Relaxed structures: MgPt2In

In MgPt2In, every In atom was replaced by Al, Cd or Sn. Each began in the structure of MgPt2In, and the atoms and the lattice relaxed within its symmetry.

MgPt2In (I4/mmm), relaxed in vdW-DF3-opt1 (Quantum ESPRESSO):
{"group": "I4/mmm", "cell": {"a": 4.166, "c": 7.532}, "sites": [["In", "2b", 0, 0, 0.5], ["Mg", "2a", 0, 0, 0], ["Pt", "4d", 0, 0.5, 0.25]]}

MgPt2In (I4/mmm), relaxed in optB88-vdW (VASP):
{"group": "I4/mmm", "cell": {"a": 4.217, "c": 7.607}, "sites": [["In", "2b", 0, 0, 0.5], ["Mg", "2a", 0, 0, 0], ["Pt", "4d", 0, 0.5, 0.25]]}

MgPt2In (I4/mmm), relaxed in HISS+SOC (our DFT code):
{"group": "I4/mmm", "cell": {"a": 4.164, "c": 7.499}, "sites": [["In", "2b", 0, 0, 0.5], ["Mg", "2a", 0, 0, 0], ["Pt", "4d", 0, 0.5, 0.25]]}

MgPt2Al (I4/mmm), relaxed in vdW-DF3-opt1 (Quantum ESPRESSO):
{"group": "I4/mmm", "cell": {"a": 4.091, "c": 7.046}, "sites": [["Al", "2b", 0, 0, 0.5], ["Mg", "2a", 0, 0, 0], ["Pt", "4d", 0, 0.5, 0.25]]}

MgPt2Al (I4/mmm), relaxed in optB88-vdW (VASP):
{"group": "I4/mmm", "cell": {"a": 4.131, "c": 7.078}, "sites": [["Al", "2b", 0, 0, 0.5], ["Mg", "2a", 0, 0, 0], ["Pt", "4d", 0, 0.5, 0.25]]}

MgPt2Al (I4/mmm), relaxed in r2SCAN+SOC (our DFT code):
{"group": "I4/mmm", "cell": {"a": 4.09, "c": 7.038}, "sites": [["Al", "2b", 0, 0, 0.5], ["Mg", "2a", 0, 0, 0], ["Pt", "4d", 0, 0.5, 0.25]]}

MgPt2Al (I4/mmm), relaxed in HISS+SOC (our DFT code):
{"group": "I4/mmm", "cell": {"a": 4.061, "c": 7.059}, "sites": [["Al", "2b", 0, 0, 0.5], ["Mg", "2a", 0, 0, 0], ["Pt", "4d", 0, 0.5, 0.25]]}

MgPt2Cd (I4/mmm), relaxed in PBEsol (our DFT code):
{"group": "I4/mmm", "cell": {"a": 4.131, "c": 7.523}, "sites": [["Cd", "2b", 0, 0, 0.5], ["Mg", "2a", 0, 0, 0], ["Pt", "4d", 0, 0.5, 0.25]]}

MgPt2Cd (I4/mmm), relaxed in vdW-DF3-opt1 (Quantum ESPRESSO):
{"group": "I4/mmm", "cell": {"a": 4.149, "c": 7.508}, "sites": [["Cd", "2b", 0, 0, 0.5], ["Mg", "2a", 0, 0, 0], ["Pt", "4d", 0, 0.5, 0.25]]}

MgPt2Cd (I4/mmm), relaxed in optB88-vdW (VASP):
{"group": "I4/mmm", "cell": {"a": 4.208, "c": 7.565}, "sites": [["Cd", "2b", 0, 0, 0.5], ["Mg", "2a", 0, 0, 0], ["Pt", "4d", 0, 0.5, 0.25]]}

MgPt2Cd (I4/mmm), relaxed in r2SCAN+SOC (our DFT code):
{"group": "I4/mmm", "cell": {"a": 4.156, "c": 7.535}, "sites": [["Cd", "2b", 0, 0, 0.5], ["Mg", "2a", 0, 0, 0], ["Pt", "4d", 0, 0.5, 0.25]]}

MgPt2Cd (I4/mmm), relaxed in HSE06 (our DFT code):
{"group": "I4/mmm", "cell": {"a": 4.206, "c": 7.389}, "sites": [["Cd", "2b", 0, 0, 0.5], ["Mg", "2a", 0, 0, 0], ["Pt", "4d", 0, 0.5, 0.25]]}

MgPt2Cd (I4/mmm), relaxed in HISS+SOC (our DFT code):
{"group": "I4/mmm", "cell": {"a": 4.161, "c": 7.469}, "sites": [["Cd", "2b", 0, 0, 0.5], ["Mg", "2a", 0, 0, 0], ["Pt", "4d", 0, 0.5, 0.25]]}

MgPt2Sn (started in I4/mmm), relaxed in PBEsol (our DFT code):
{"group": "Fm-3m", "cell": {"a": 6.433}, "sites": [["Mg", "4a", 0, 0, 0], ["Pt", "8c", 0.25, 0.25, 0.25], ["Sn", "4b", 0, 0, 0.5]]}

MgPt2Sn (started in I4/mmm), relaxed in vdW-DF3-opt1 (Quantum ESPRESSO):
{"group": "Fm-3m", "cell": {"a": 6.451}, "sites": [["Mg", "4a", 0, 0, 0], ["Pt", "8c", 0.25, 0.25, 0.25], ["Sn", "4b", 0, 0, 0.5]]}

MgPt2Sn (started in I4/mmm), relaxed in optB88-vdW (VASP):
{"group": "Fm-3m", "cell": {"a": 6.516}, "sites": [["Mg", "4a", 0, 0, 0], ["Pt", "8c", 0.25, 0.25, 0.25], ["Sn", "4b", 0, 0, 0.5]]}

MgPt2Sn (started in I4/mmm), relaxed in r2SCAN+SOC (our DFT code):
{"group": "Fm-3m", "cell": {"a": 6.452}, "sites": [["Mg", "4a", 0, 0, 0], ["Pt", "8c", 0.25, 0.25, 0.25], ["Sn", "4b", 0, 0, 0.5]]}

MgPt2Sn (I4/mmm), relaxed in LDA (SIESTA):
{"group": "I4/mmm", "cell": {"a": 4.52, "c": 6.396}, "sites": [["Mg", "2a", 0, 0, 0], ["Pt", "4d", 0, 0.5, 0.25], ["Sn", "2b", 0, 0, 0.5]]}

MgPt2Al (I4/mmm), held on the lattice of MgPt2In, relaxed in r2SCAN (our DFT code):
{"group": "I4/mmm", "cell": {"a": 4.183, "c": 7.537}, "sites": [["Al", "2b", 0, 0, 0.5], ["Mg", "2a", 0, 0, 0], ["Pt", "4d", 0, 0.5, 0.25]]}

MgPt2Al (I4/mmm), held on the lattice of MgPt2In, relaxed in PBEsol (our DFT code):
{"group": "I4/mmm", "cell": {"a": 4.153, "c": 7.546}, "sites": [["Al", "2b", 0, 0, 0.5], ["Mg", "2a", 0, 0, 0], ["Pt", "4d", 0, 0.5, 0.25]]}

MgPt2Al (I4/mmm), held on the lattice of MgPt2In, relaxed in vdW-DF3-opt1 (Quantum ESPRESSO):
{"group": "I4/mmm", "cell": {"a": 4.167, "c": 7.532}, "sites": [["Al", "2b", 0, 0, 0.5], ["Mg", "2a", 0, 0, 0], ["Pt", "4d", 0, 0.5, 0.25]]}

MgPt2Al (I4/mmm), held on the lattice of MgPt2In, relaxed in optB88-vdW (VASP):
{"group": "I4/mmm", "cell": {"a": 4.217, "c": 7.607}, "sites": [["Al", "2b", 0, 0, 0.5], ["Mg", "2a", 0, 0, 0], ["Pt", "4d", 0, 0.5, 0.25]]}

MgPt2Al (I4/mmm), held on the lattice of MgPt2In, relaxed in r2SCAN+SOC (our DFT code):
{"group": "I4/mmm", "cell": {"a": 4.174, "c": 7.553}, "sites": [["Al", "2b", 0, 0, 0.5], ["Mg", "2a", 0, 0, 0], ["Pt", "4d", 0, 0.5, 0.25]]}

MgPt2Al (I4/mmm), held on the lattice of MgPt2In, relaxed in HSE06 (our DFT code):
{"group": "I4/mmm", "cell": {"a": 4.187, "c": 7.509}, "sites": [["Al", "2b", 0, 0, 0.5], ["Mg", "2a", 0, 0, 0], ["Pt", "4d", 0, 0.5, 0.25]]}

MgPt2Al (I4/mmm), held on the lattice of MgPt2In, relaxed in HISS+SOC (our DFT code):
{"group": "I4/mmm", "cell": {"a": 4.164, "c": 7.499}, "sites": [["Al", "2b", 0, 0, 0.5], ["Mg", "2a", 0, 0, 0], ["Pt", "4d", 0, 0.5, 0.25]]}
